Relaxed structures: ScRuIn

Films of ScRuIn with (110) faces were cut to different thicknesses. Each has the bulk's composition, and bare surfaces. The in-plane lattice was held at the bulk's, and all atoms relaxed.

ScRuIn (I4mm), relaxed in r2SCAN+D3(BJ):
{"group": "I4mm", "cell": {"a": 3.349, "c": 9.508}, "sites": [["In", "2a", 0, 0, 0.6944], ["Ru", "2a", 0, 0, 0.3581], ["Sc", "2a", 0, 0, 0.0009]]}

The (110) surface of ScRuIn (I4mm), 4.7 Å film, relaxed in r2SCAN:
6
Lattice="4.7564 0 0 -2.3782 4.7938 0 0 0 15.3626" pbc="T T F"
In 0 1.798 6.38
Sc 0 4.768 6.409
Ru 2.378 3.532 6.81
Ru 0 3.532 8.553
In 2.378 1.798 8.982
Sc 2.378 4.768 8.954

The (110) surface of ScRuIn (I4mm), 4.7 Å film, relaxed in PBEsol:
6
Lattice="4.7249 0 0 -2.3624 4.7428 0 0 0 15.3626" pbc="T T F"
In 0 1.767 6.393
Sc 0 4.72 6.403
Ru 2.362 3.504 6.822
Ru 0 3.504 8.541
In 2.362 1.767 8.969
Sc 2.362 4.72 8.96

The (110) surface of ScRuIn (I4mm), 4.7 Å film, relaxed in r2SCAN+D3(BJ):
6
Lattice="4.7356 0 0 -2.3678 4.7579 0 0 0 15.3626" pbc="T T F"
In 0 1.786 6.365
Sc 0 4.742 6.41
Ru 2.368 3.494 6.806
Ru 0 3.494 8.557
In 2.368 1.786 8.997
Sc 2.368 4.742 8.953

The (110) surface of ScRuIn (I4mm), 7.1 Å film, relaxed in r2SCAN:
9
Lattice="4.7564 0 0 -2.3782 4.7938 0 0 0 17.7252" pbc="T T F"
In 0 1.867 6.346
Sc 0 4.781 6.433
Ru 2.378 3.414 6.706
Sc 0 0.006 8.863
In 2.378 1.822 8.863
Ru 0 3.548 8.863
Ru 2.378 3.414 11.019
Sc 0 4.781 11.292
In 0 1.867 11.379

The (110) surface of ScRuIn (I4mm), 7.1 Å film, relaxed in PBEsol:
9
Lattice="4.7249 0 0 -2.3624 4.7428 0 0 0 17.7252" pbc="T T F"
In 0 1.836 6.352
Sc 0 4.728 6.448
Ru 2.362 3.391 6.725
Sc 0 0.015 8.863
In 2.362 1.792 8.863
Ru 0 3.511 8.863
Ru 2.362 3.391 11.001
Sc 0 4.728 11.277
In 0 1.836 11.373

The (110) surface of ScRuIn (I4mm), 7.1 Å film, relaxed in r2SCAN+D3(BJ):
9
Lattice="4.7356 0 0 -2.3678 4.7579 0 0 0 17.7252" pbc="T T F"
In 0 1.847 6.344
Sc 0 4.751 6.426
Ru 2.368 3.39 6.705
Sc 0 0.013 8.863
In 2.368 1.804 8.863
Ru 0 3.518 8.863
Ru 2.368 3.39 11.02
Sc 0 4.751 11.299
In 0 1.847 11.381

The (110) surface of ScRuIn (I4mm), 9.5 Å film, relaxed in r2SCAN:
12
Lattice="4.7564 0 0 -2.3782 4.7938 0 0 0 20.0878" pbc="T T F"
In 0 1.876 6.346
Sc 0 4.789 6.404
Ru 2.378 3.383 6.698
Sc 0 0.003 8.817
Ru 0 3.496 8.848
In 2.378 1.856 8.893
In 0 1.856 11.195
Ru 2.378 3.496 11.24
Sc 2.378 0.003 11.27
Ru 0 3.383 13.39
In 2.378 1.876 13.741
Sc 2.378 4.789 13.684

The (110) surface of ScRuIn (I4mm), 9.5 Å film, relaxed in PBEsol:
12
Lattice="4.7249 0 0 -2.3624 4.7428 0 0 0 20.0878" pbc="T T F"
In 0 1.846 6.37
Sc 0 4.739 6.42
Ru 2.362 3.358 6.72
Sc 0 0.005 8.827
Ru 0 3.464 8.85
In 2.362 1.827 8.9
In 0 1.827 11.187
Ru 2.362 3.464 11.238
Sc 2.362 0.005 11.261
Ru 0 3.358 13.368
In 2.362 1.846 13.718
Sc 2.362 4.739 13.668

The (110) surface of ScRuIn (I4mm), 9.5 Å film, relaxed in r2SCAN+D3(BJ):
12
Lattice="4.7356 0 0 -2.3678 4.7579 0 0 0 20.0878" pbc="T T F"
In 0 1.857 6.349
Sc 2.368 0.002 6.4
Ru 2.368 3.36 6.7
Sc 0 0.008 8.821
In 2.368 1.836 8.894
Ru 0 3.467 8.851
In 0 1.836 11.193
Ru 2.368 3.467 11.237
Sc 2.368 0.008 11.267
Ru 0 3.36 13.388
Sc 0 0.002 13.688
In 2.368 1.857 13.739

The (110) surface of ScRuIn (I4mm), 11.8 Å film, relaxed in r2SCAN:
15
Lattice="4.7564 0 0 -2.3782 4.7938 0 0 0 22.4503" pbc="T T F"
In 0 1.879 6.335
Sc 0 4.792 6.388
Ru 2.378 3.387 6.692
Sc 0 0.006 8.807
Ru 0 3.486 8.847
In 2.378 1.85 8.872
In 0 1.875 11.225
Ru 2.378 3.44 11.225
Sc 0 4.789 11.225
Sc 0 0.006 13.643
In 2.378 1.85 13.578
Ru 0 3.486 13.603
Ru 2.378 3.387 15.759
In 0 1.879 16.116
Sc 0 4.792 16.062

The (110) surface of ScRuIn (I4mm), 11.8 Å film, relaxed in PBEsol:
15
Lattice="4.7249 0 0 -2.3624 4.7428 0 0 0 22.4503" pbc="T T F"
In 0 1.85 6.362
Sc 0 4.742 6.414
Ru 2.362 3.362 6.722
Sc 0 0.01 8.823
In 2.362 1.82 8.89
Ru 0 3.455 8.857
In 0 1.845 11.225
Ru 2.362 3.411 11.225
Sc 0 4.735 11.225
Sc 0 0.01 13.627
In 2.362 1.82 13.561
Ru 0 3.455 13.594
Ru 2.362 3.362 15.729
Sc 0 4.742 16.036
In 0 1.85 16.088

The (110) surface of ScRuIn (I4mm), 11.8 Å film, relaxed in r2SCAN+D3(BJ):
15
Lattice="4.7356 0 0 -2.3678 4.7579 0 0 0 22.4503" pbc="T T F"
In 0 1.86 6.339
Sc 2.368 0.005 6.39
Ru 2.368 3.363 6.698
Sc 0 0.013 8.814
In 2.368 1.831 8.879
Ru 0 3.457 8.854
In 0 1.855 11.225
Ru 2.368 3.415 11.225
Sc 0 4.756 11.225
Sc 0 0.013 13.636
In 2.368 1.831 13.571
Ru 0 3.457 13.597
Ru 2.368 3.363 15.752
Sc 2.368 0.005 16.061
In 0 1.86 16.111
